Relaxed structures: YInN2

In YInN2, one Y atom in 8 (site 3 of 4) was replaced by Ti or Cd. All runs used one cell of 32 atoms, in which the atoms and the lattice relaxed.

Ti substituting for Y (site 3 of 4) in YInN2 (Imm2), 1 in 8, relaxed in PBE:
32
Lattice="0.0024 6.8083 -0.0084 -6.8059 -0.0024 0.0025 -0.0048 -3.416 9.5464" pbc="T T T"
N 0 1.704 1.24
Y -5.073 3.364 1.217
N -6.769 5.119 1.248
In -5.107 0.022 1.27
Y -1.748 0.058 1.289
In -1.716 3.381 1.299
N -3.408 5.12 1.289
N -3.406 1.716 1.483
N -1.646 -0.046 3.649
N -4.975 0.127 3.611
In -0.096 1.688 3.636
N -4.981 3.24 3.647
N -1.693 3.388 3.586
Y -6.794 5.095 3.584
In -3.345 5.109 3.635
Ti -3.677 1.717 3.674
N -3.426 1.69 5.666
N -6.789 -1.721 5.951
N -3.407 -1.714 6.046
Y -1.721 0.004 6.003
Y -1.724 3.376 5.984
Y -5.104 -0.005 6.053
N -0.016 1.69 6.091
Y -5.103 3.378 6.077
In -3.392 -1.713 8.408
In -0.021 -1.719 8.412
N -5.032 -0.008 8.406
N -1.754 3.392 8.399
N -1.721 -0.016 8.516
In -3.392 1.696 8.546
In -0.02 1.696 8.485
N -5.073 3.405 8.495

Cd substituting for Y (site 3 of 4) in YInN2 (Imm2), 1 in 8, spin-polarized, relaxed in PBE:
32
Lattice="-0.0034 6.8398 0 -6.8304 0.0034 0 0.0017 -3.4199 9.5553" pbc="T T T"
N -3.416 1.712 1.119
Y -1.741 0.045 1.248
Y -5.091 3.378 1.248
N -3.418 5.132 1.216
In -5.127 0.015 1.27
In -1.705 3.408 1.27
N -0.003 5.13 1.252
N -0.001 1.71 1.358
N -5.109 -0.01 3.593
N -1.723 3.433 3.593
In -3.418 5.132 3.634
Y -0.003 5.13 3.607
N -1.721 -0.07 3.671
Cd -3.416 1.712 3.654
In -0.001 1.71 3.651
N -5.111 3.493 3.671
N 0.001 -1.71 6.007
N -0.001 1.71 5.979
N -3.414 -1.708 6.102
Y -5.113 0.022 6.059
Y -1.714 0.011 6.08
Y -5.118 3.412 6.08
Y -1.72 3.401 6.059
N -3.416 1.712 6.211
In -3.414 -1.708 8.427
In 0.001 -1.71 8.415
N -5.197 -0.005 8.423
N -1.635 3.428 8.423
N -1.674 -0.008 8.527
In -3.416 1.712 8.482
In -0.001 1.71 8.521
N -5.158 3.431 8.527
